Relaxed structures: Bi2Sb4STe8

In Bi2Sb4STe8, one Bi atom in 4 (next to 2 S and 4 Te) was replaced by As or In. All runs used one cell of 30 atoms, in which the atoms and the lattice relaxed.

Bi2Sb4STe8 (P1), relaxed in r2SCAN+D3(BJ):
30
Lattice="-0.0044 -8.535 -0.0036 10.4158 -2.1286 0.0208 1.2951 2.139 11.0389" pbc="T T T"
Te 3.676 -6.402 0.88
Te 3.678 -2.135 0.882
Bi 8.65 -8.527 1.569
Bi 8.652 -4.26 1.571
Bi 2.04 -4.268 2.356
Bi 2.042 0 2.358
Te 7.038 -6.393 2.997
Te 7.04 -2.126 2.999
S 10.749 -8.53 3.639
S 10.751 -4.262 3.641
Te 4.226 -4.267 4.53
Te 4.228 0.001 4.531
Sb 9.21 -6.39 5.051
Sb 9.212 -2.122 5.052
Sb 2.687 -6.4 5.923
Sb 2.689 -2.132 5.925
Te 7.645 -8.525 6.433
Te 7.648 -4.257 6.435
Te 0.877 -4.264 7.365
Te 0.879 0.003 7.366
Te 4.635 -6.398 8.09
Te 4.637 -2.131 8.092
Sb 9.435 -8.526 8.795
Sb 9.437 -4.259 8.796
Sb 3.128 -4.263 9.589
Sb 3.13 0.005 9.591
Te 7.918 -6.392 10.225
Te 7.92 -2.125 10.226
Te 1.308 -6.396 10.973
Te 1.31 -2.129 10.975

Bi2Sb4STe8 (P1), relaxed in rVV10:
30
Lattice="-0.0019 -8.7394 -0.0041 10.3043 -2.1826 0.0653 1.3273 2.1904 11.3013" pbc="T T T"
Te 3.745 -6.555 0.906
Te 3.746 -2.185 0.908
Bi 8.536 -8.736 1.656
Bi 8.537 -4.366 1.658
Bi 2.077 -4.368 2.409
Bi 2.078 0.002 2.411
Te 6.89 -6.55 3.094
Te 6.891 -2.181 3.096
S 10.667 -8.736 3.769
S 10.667 -4.366 3.771
Te 4.274 -4.368 4.628
Te 4.275 0.001 4.63
Sb 9.08 -6.549 5.224
Sb 9.081 -2.179 5.226
Sb 2.716 -6.551 6.058
Sb 2.717 -2.182 6.06
Te 7.489 -8.733 6.627
Te 7.49 -4.363 6.629
Te 0.894 -4.367 7.542
Te 0.895 0.003 7.545
Te 4.728 -6.551 8.273
Te 4.729 -2.181 8.275
Sb 9.305 -8.733 9.065
Sb 9.306 -4.364 9.067
Sb 3.211 -4.364 9.813
Sb 3.212 0.006 9.815
Te 7.774 -6.548 10.534
Te 7.775 -2.179 10.536
Te 1.342 -6.549 11.222
Te 1.343 -2.179 11.224

Bi2Sb4STe8 (P1), relaxed in r2SCAN+D4:
30
Lattice="-0.0048 -8.5491 -0.0036 10.4919 -2.1317 0.0144 1.2979 2.1426 11.0594" pbc="T T T"
Te 3.676 -6.413 0.882
Te 3.679 -2.139 0.884
Bi 8.722 -8.541 1.567
Bi 8.725 -4.266 1.569
Bi 2.044 -4.274 2.36
Bi 2.046 0 2.362
Te 7.112 -6.403 2.998
Te 7.115 -2.129 3
S 10.817 -8.544 3.634
S 10.819 -4.27 3.635
Te 4.235 -4.274 4.539
Te 4.237 0.001 4.54
Sb 9.284 -6.399 5.052
Sb 9.286 -2.124 5.054
Sb 2.7 -6.411 5.939
Sb 2.702 -2.136 5.941
Te 7.72 -8.538 6.438
Te 7.723 -4.264 6.439
Te 0.881 -4.271 7.378
Te 0.884 0.003 7.38
Te 4.64 -6.409 8.109
Te 4.642 -2.134 8.111
Sb 9.509 -8.54 8.802
Sb 9.511 -4.265 8.804
Sb 3.128 -4.27 9.609
Sb 3.131 0.005 9.61
Te 7.992 -6.402 10.232
Te 7.994 -2.128 10.234
Te 1.311 -6.407 10.996
Te 1.314 -2.132 10.998

As substituting for Bi (next to 2 S and 4 Te) in Bi2Sb4STe8 (P1), 1 in 4, relaxed in r2SCAN+D3(BJ):
30
Lattice="0.0032 -8.5655 0.0024 10.3994 -2.1451 0.0062 1.2732 2.1377 10.9623" pbc="T T T"
Te 0.11 -8.552 0.044
Te 3.706 -6.563 0.933
Te 3.686 -2.028 0.911
Bi 8.627 -8.561 1.525
Bi 8.67 -4.286 1.552
As 2.438 -8.577 2.134
Bi 1.957 -4.278 2.384
Te 7.062 -6.42 2.974
Te 6.987 -2.146 2.955
S 10.719 -8.344 3.665
S 10.763 -4.518 3.671
Te 4.156 -0.005 4.346
Te 4.192 -4.29 4.513
Sb 9.338 -6.437 4.903
Sb 8.985 -2.137 5.116
Sb 2.592 -6.424 5.814
Sb 2.661 -2.151 5.836
Te 7.547 -4.256 6.427
Te 7.595 -8.583 6.458
Te 0.897 -4.283 7.339
Te 0.852 -0.007 7.329
Te 4.573 -6.456 7.976
Te 4.601 -2.119 8.039
Sb 9.341 -4.272 8.727
Sb 9.474 -8.578 8.756
Sb 3.108 -4.319 9.493
Sb 3.047 0.021 9.496
Te 7.887 -6.442 10.136
Te 7.891 -2.131 10.212
Te 1.282 -2.155 10.896

As substituting for Bi (next to 2 S and 4 Te) in Bi2Sb4STe8 (P1), 1 in 4, relaxed in rVV10:
30
Lattice="0.0011 -8.7527 -0.0012 10.2842 -2.1895 0.0468 1.3032 2.1895 11.2316" pbc="T T T"
Te 0.103 -8.744 0.034
Te 3.739 -2.09 0.937
Te 3.755 -6.68 0.954
Bi 8.515 -8.75 1.609
Bi 8.546 -4.377 1.635
As 2.438 -8.759 2.165
Bi 1.986 -4.372 2.436
Te 6.906 -6.561 3.08
Te 6.851 -2.188 3.064
S 10.633 -8.552 3.801
S 10.666 -4.58 3.808
Te 4.18 -0.001 4.455
Te 4.235 -4.38 4.608
Sb 9.192 -6.571 5.084
Sb 8.899 -2.184 5.267
Sb 2.618 -6.564 5.94
Sb 2.675 -2.189 5.963
Te 7.437 -8.764 6.63
Te 7.406 -4.356 6.609
Te 0.899 -4.375 7.532
Te 11.15 -2.191 7.568
Te 4.666 -6.585 8.164
Te 4.69 -2.168 8.225
Sb 9.323 -8.755 9.02
Sb 9.213 -4.366 8.997
Sb 3.193 -4.397 9.715
Sb 3.142 0.019 9.718
Te 7.735 -6.575 10.453
Te 7.728 -2.173 10.526
Te 1.31 -2.192 11.156

As substituting for Bi (next to 2 S and 4 Te) in Bi2Sb4STe8 (P1), 1 in 4, relaxed in r2SCAN+D4:
30
Lattice="0.0021 -8.5867 0.0016 10.479 -2.1491 -0.0009 1.2759 2.1443 10.9812" pbc="T T T"
Te 0.107 -8.573 0.044
Te 3.711 -6.584 0.934
Te 3.693 -2.03 0.913
Bi 8.699 -8.58 1.516
Bi 8.742 -4.297 1.546
As 2.454 -8.599 2.14
Bi 1.959 -4.288 2.388
Te 7.136 -6.434 2.968
Te 7.062 -2.15 2.951
S 10.79 -8.349 3.659
S 10.839 -4.54 3.666
Te 4.168 -0.004 4.352
Te 4.2 -4.299 4.524
Sb 9.418 -6.453 4.896
Sb 9.048 -2.139 5.124
Sb 2.606 -6.438 5.828
Sb 2.673 -2.158 5.853
Te 7.618 -4.26 6.434
Te 7.667 -8.605 6.465
Te 0.903 -4.293 7.347
Te 0.856 -0.006 7.341
Te 4.576 -6.471 7.993
Te 4.605 -2.122 8.058
Sb 9.419 -4.279 8.73
Sb 9.552 -8.598 8.761
Sb 3.107 -4.331 9.513
Sb 3.048 0.023 9.514
Te 7.965 -6.455 10.14
Te 7.974 -2.133 10.217
Te 1.285 -2.159 10.916

In substituting for Bi (next to 2 S and 4 Te) in Bi2Sb4STe8 (P1), 1 in 4, relaxed in r2SCAN+D3(BJ):
30
Lattice="-0.0022 -8.5772 -0.0011 10.4196 -2.1418 0.0473 1.3253 2.146 10.9499" pbc="T T T"
Te 0.067 -8.578 0.017
Te 3.629 -6.494 0.913
Te 3.644 -2.092 0.926
Bi 8.608 -4.267 1.541
Bi 8.646 -8.587 1.553
Bi 2.179 -4.295 2.281
In 1.955 -0.001 2.361
Te 7.019 -6.432 2.999
Te 7.077 -2.134 3.026
S 0.441 -6.718 3.569
S 10.839 -4.001 3.603
Te 4.105 -0.002 4.385
Te 4.288 -4.291 4.523
Sb 9.43 -2.146 4.904
Sb 9.053 -6.427 5.141
Sb 2.717 -6.44 5.865
Sb 2.698 -2.137 5.861
Te 7.648 -8.562 6.441
Te 7.657 -4.292 6.441
Te 0.922 0.003 7.323
Te 11.302 -6.43 7.368
Te 4.665 -6.433 8.043
Te 4.661 -2.139 8.019
Sb 9.451 -8.564 8.75
Sb 9.486 -4.29 8.74
Sb 3.124 -4.286 9.517
Sb 3.178 0 9.508
Te 7.95 -6.424 10.198
Te 7.923 -2.141 10.161
Te 1.355 -2.139 10.919

In substituting for Bi (next to 2 S and 4 Te) in Bi2Sb4STe8 (P1), 1 in 4, relaxed in rVV10:
30
Lattice="-0.0011 -8.7601 -0.0029 10.3144 -2.1887 0.0864 1.3519 2.1939 11.2169" pbc="T T T"
Te 0.077 -8.763 0.003
Te 3.701 -6.624 0.928
Te 3.717 -2.143 0.939
Bi 8.548 -8.77 1.642
Bi 8.505 -4.365 1.632
Bi 2.188 -4.383 2.328
In 1.974 0 2.421
Te 6.898 -6.574 3.098
Te 6.927 -2.18 3.122
S 0.441 -6.811 3.657
S 10.744 -4.13 3.733
Te 4.152 0.004 4.487
Te 4.313 -4.38 4.611
Sb 9.269 -2.197 5.102
Sb 8.984 -6.571 5.292
Sb 2.737 -6.572 6.007
Sb 2.718 -2.179 5.997
Te 7.506 -8.755 6.615
Te 7.513 -4.383 6.617
Te 0.925 0.005 7.507
Te 11.208 -6.564 7.593
Te 4.761 -6.567 8.224
Te 4.757 -2.184 8.195
Sb 9.317 -8.753 9.025
Sb 9.344 -4.375 9.015
Sb 3.224 -4.375 9.744
Sb 3.268 0.002 9.738
Te 7.803 -6.561 10.5
Te 7.767 -2.184 10.483
Te 1.377 -2.183 11.162

In substituting for Bi (next to 2 S and 4 Te) in Bi2Sb4STe8 (P1), 1 in 4, relaxed in r2SCAN+D4:
30
Lattice="-0.0016 -8.5984 -0.0001 10.4919 -2.1478 0.0418 1.3282 2.1499 10.9744" pbc="T T T"
Te 0.067 -8.598 0.019
Te 3.631 -6.511 0.917
Te 3.646 -2.097 0.929
Bi 8.713 -8.61 1.549
Bi 8.676 -4.278 1.537
Bi 2.192 -4.307 2.283
In 1.957 -0.002 2.368
Te 7.088 -6.448 3
Te 7.15 -2.14 3.024
S 0.439 -6.743 3.577
S 10.909 -3.999 3.601
Te 4.111 -0.003 4.396
Te 4.298 -4.303 4.536
Sb 9.508 -2.154 4.901
Sb 9.109 -6.447 5.153
Sb 2.729 -6.458 5.884
Sb 2.715 -2.144 5.877
Te 7.715 -8.581 6.456
Te 7.724 -4.307 6.455
Te 0.887 -4.3 7.337
Te 0.927 0.002 7.338
Te 4.666 -2.145 8.042
Te 4.668 -6.45 8.066
Sb 9.527 -8.586 8.76
Sb 9.557 -4.304 8.751
Sb 3.121 -4.298 9.54
Sb 3.178 -0.002 9.529
Te 8.027 -6.441 10.214
Te 8 -2.149 10.173
Te 1.36 -2.145 10.948
